Relaxed structures: Cs2PbGeI6

In Cs2PbGeI6 at 1.5 GPa, every Pb atom was replaced by Sr, Sn or Ba. Each began in the structure of Cs2PbGeI6, and the atoms and the lattice relaxed at 1.5 GPa within its symmetry.

Cs2SrGeI6 (P4/mmm), at 1.5 GPa, relaxed in PBE (GPAW):
{"group": "P4/mmm", "cell": {"a": 6.105, "c": 12.153}, "sites": [["Cs", "2g", 0, 0, 0.262], ["Ge", "1d", 0.5, 0.5, 0.5], ["I", "2e", 0, 0.5, 0.5], ["I", "2f", 0, 0.5, 0], ["I", "2h", 0.5, 0.5, 0.2616], ["Sr", "1c", 0.5, 0.5, 0]]}

Cs2SnGeI6 (P4/mmm), at 1.5 GPa, relaxed in PBE (GPAW):
{"group": "P4/mmm", "cell": {"a": 6.012, "c": 11.978}, "sites": [["Cs", "2g", 0, 0, 0.2591], ["Ge", "1d", 0.5, 0.5, 0.5], ["I", "2e", 0, 0.5, 0.5], ["I", "2f", 0, 0.5, 0], ["I", "2h", 0.5, 0.5, 0.2565], ["Sn", "1c", 0.5, 0.5, 0]]}

Cs2BaGeI6 (P4/mmm), at 1.5 GPa, relaxed in PBE (GPAW):
{"group": "P4/mmm", "cell": {"a": 6.291, "c": 12.365}, "sites": [["Ba", "1c", 0.5, 0.5, 0], ["Cs", "2g", 0, 0, 0.2713], ["Ge", "1d", 0.5, 0.5, 0.5], ["I", "2e", 0, 0.5, 0.5], ["I", "2f", 0, 0.5, 0], ["I", "2h", 0.5, 0.5, 0.2677]]}
